Relaxed structures: VNi2

Films of VNi2 with (001) faces were cut to different thicknesses. Each has the bulk's composition, and bare surfaces. The in-plane lattice was held at the bulk's, and all atoms relaxed.

The (001) surface of VNi2 (Immm), 18.8 Å film, relaxed in PBEsol (VASP):
15
Lattice="3.518 0 0 0 2.4972 0 0 0 30.5313" pbc="T T F"
Ni 0 0 6.566
V 1.759 1.249 7.782
Ni 0 0 9.045
Ni 1.759 1.249 10.254
V 0 0 11.514
Ni 1.759 1.249 12.772
Ni 0 0 14.006
V 1.759 1.249 15.266
Ni 0 0 16.525
Ni 1.759 1.249 17.759
V 0 0 19.018
Ni 1.759 1.249 20.278
Ni 0 0 21.487
V 1.759 1.249 22.749
Ni 0 0 23.965
